Relaxed structures: PtPdTe4

A uniaxial stress strained PtPdTe4 along [001]. Positive strain is tensile. The atoms and the rest of the lattice relaxed, so that the only stress is the imposed one.

PtPdTe4 (P21/c), relaxed in LDA (SIESTA):
{"group": "P2_1/c", "cell": {"a": 6.6, "b": 6.593, "c": 6.577, "beta": 90.75}, "sites": [["Pd", "2d", 0.5, 0, 0.5], ["Pt", "2a", 0, 0, 0], ["Te", "4e", 0.1336, 0.6341, 0.1343], ["Te", "4e", 0.3692, 0.1309, 0.1302]]}

PtPdTe4 (P21/c), -2.4% uniaxial strain along [001], relaxed in r2SCAN (VASP):
{"group": "P2_1/c", "cell": {"a": 6.733, "b": 6.722, "c": 6.483, "beta": 90.88}, "sites": [["Pd", "2d", 0.5, 0, 0.5], ["Pt", "2a", 0, 0, 0], ["Te", "4e", 0.1311, 0.6363, 0.1323], ["Te", "4e", 0.37, 0.1257, 0.1255]]}

PtPdTe4 (P21/c), -2.4% uniaxial strain along [001], relaxed in PBEsol (VASP):
{"group": "P2_1/c", "cell": {"a": 6.667, "b": 6.633, "c": 6.409, "beta": 90.87}, "sites": [["Pd", "2d", 0.5, 0, 0.5], ["Pt", "2a", 0, 0, 0], ["Te", "4e", 0.1351, 0.6364, 0.1323], ["Te", "4e", 0.3665, 0.1315, 0.1281]]}

PtPdTe4 (P21/c), -2.4% uniaxial strain along [001], relaxed in LDA (SIESTA):
{"group": "P2_1/c", "cell": {"a": 6.665, "b": 6.641, "c": 6.421, "beta": 90.78}, "sites": [["Pd", "2d", 0.5, 0, 0.5], ["Pt", "2a", 0, 0, 0], ["Te", "4e", 0.1353, 0.6352, 0.1313], ["Te", "4e", 0.3668, 0.1323, 0.1284]]}

PtPdTe4 (P21/c), -1.2% uniaxial strain along [001], relaxed in r2SCAN (VASP):
{"group": "P2_1/c", "cell": {"a": 6.708, "b": 6.692, "c": 6.563, "beta": 90.86}, "sites": [["Pd", "2d", 0.5, 0, 0.5], ["Pt", "2a", 0, 0, 0], ["Te", "4e", 0.1309, 0.6359, 0.1335], ["Te", "4e", 0.3703, 0.1256, 0.1263]]}

PtPdTe4 (P21/c), -1.2% uniaxial strain along [001], relaxed in PBEsol (VASP):
{"group": "P2_1/c", "cell": {"a": 6.629, "b": 6.613, "c": 6.488, "beta": 90.84}, "sites": [["Pd", "2d", 0.5, 0, 0.5], ["Pt", "2a", 0, 0, 0], ["Te", "4e", 0.1341, 0.6359, 0.1336], ["Te", "4e", 0.3682, 0.1304, 0.1288]]}

PtPdTe4 (P21/c), -1.2% uniaxial strain along [001], relaxed in LDA (SIESTA):
{"group": "P2_1/c", "cell": {"a": 6.632, "b": 6.616, "c": 6.5, "beta": 90.78}, "sites": [["Pd", "2d", 0.5, 0, 0.5], ["Pt", "2a", 0, 0, 0], ["Te", "4e", 0.1344, 0.6346, 0.1328], ["Te", "4e", 0.3681, 0.1315, 0.1294]]}

PtPdTe4 (P21/c), +1.2% uniaxial strain along [001], relaxed in r2SCAN (VASP):
{"group": "P2_1/c", "cell": {"a": 6.642, "b": 6.64, "c": 6.722, "beta": 90.49}, "sites": [["Pd", "2d", 0.5, 0, 0.5], ["Pt", "2a", 0, 0, 0], ["Te", "4e", 0.1299, 0.635, 0.1346], ["Te", "4e", 0.3707, 0.1254, 0.1267]]}

PtPdTe4 (P21/c), +1.2% uniaxial strain along [001], relaxed in PBEsol (VASP):
{"group": "P2_1/c", "cell": {"a": 6.565, "b": 6.561, "c": 6.646, "beta": 90.72}, "sites": [["Pd", "2d", 0.5, 0, 0.5], ["Pt", "2a", 0, 0, 0], ["Te", "4e", 0.1327, 0.6346, 0.1362], ["Te", "4e", 0.3697, 0.1295, 0.1303]]}

PtPdTe4 (P21/c), +1.2% uniaxial strain along [001], relaxed in LDA (SIESTA):
{"group": "P2_1/c", "cell": {"a": 6.569, "b": 6.564, "c": 6.657, "beta": 90.65}, "sites": [["Pd", "2d", 0.5, 0, 0.5], ["Pt", "2a", 0, 0, 0], ["Te", "4e", 0.1328, 0.6333, 0.1356], ["Te", "4e", 0.3698, 0.1306, 0.1313]]}

PtPdTe4 (P21/c), +2.4% uniaxial strain along [001], relaxed in r2SCAN (VASP):
{"group": "P2_1/c", "cell": {"a": 6.612, "b": 6.611, "c": 6.802, "beta": 90.28}, "sites": [["Pd", "2d", 0.5, 0, 0.5], ["Pt", "2a", 0, 0, 0], ["Te", "4e", 0.1294, 0.6343, 0.1348], ["Te", "4e", 0.3706, 0.1255, 0.1265]]}

PtPdTe4 (P21/c), +2.4% uniaxial strain along [001], relaxed in PBEsol (VASP):
{"group": "P2_1/c", "cell": {"a": 6.532, "b": 6.535, "c": 6.725, "beta": 90.41}, "sites": [["Pd", "2d", 0.5, 0, 0.5], ["Pt", "2a", 0, 0, 0], ["Te", "4e", 0.1319, 0.634, 0.1368], ["Te", "4e", 0.37, 0.1291, 0.1306]]}

PtPdTe4 (P21/c), +2.4% uniaxial strain along [001], relaxed in LDA (SIESTA):
{"group": "P2_1/c", "cell": {"a": 6.536, "b": 6.537, "c": 6.736, "beta": 90.48}, "sites": [["Pd", "2d", 0.5, 0, 0.5], ["Pt", "2a", 0, 0, 0], ["Te", "4e", 0.1319, 0.6327, 0.1366], ["Te", "4e", 0.3704, 0.1302, 0.1321]]}

PtPdTe4 (P21/c), +2.4% uniaxial strain along [001], other dimensions held, relaxed in r2SCAN (VASP):
{"group": "P2_1/c", "cell": {"a": 6.673, "b": 6.669, "c": 6.802, "beta": 90.76}, "sites": [["Pd", "2d", 0.5, 0, 0.5], ["Pt", "2a", 0, 0, 0], ["Te", "4e", 0.1284, 0.6345, 0.1339], ["Te", "4e", 0.3713, 0.1244, 0.1253]]}

PtPdTe4 (P21/c), +2.4% uniaxial strain along [001], other dimensions held, relaxed in PBEsol (VASP):
{"group": "P2_1/c", "cell": {"a": 6.598, "b": 6.586, "c": 6.725, "beta": 90.87}, "sites": [["Pd", "2d", 0.5, 0, 0.5], ["Pt", "2a", 0, 0, 0], ["Te", "4e", 0.1319, 0.6344, 0.1364], ["Te", "4e", 0.3701, 0.1288, 0.1296]]}

PtPdTe4 (P21/c), +2.4% uniaxial strain along [001], other dimensions held, relaxed in LDA (SIESTA):
{"group": "P2_1/c", "cell": {"a": 6.601, "b": 6.59, "c": 6.736, "beta": 90.76}, "sites": [["Pd", "2d", 0.5, 0, 0.5], ["Pt", "2a", 0, 0, 0], ["Te", "4e", 0.1321, 0.6331, 0.1361], ["Te", "4e", 0.3703, 0.1298, 0.1308]]}
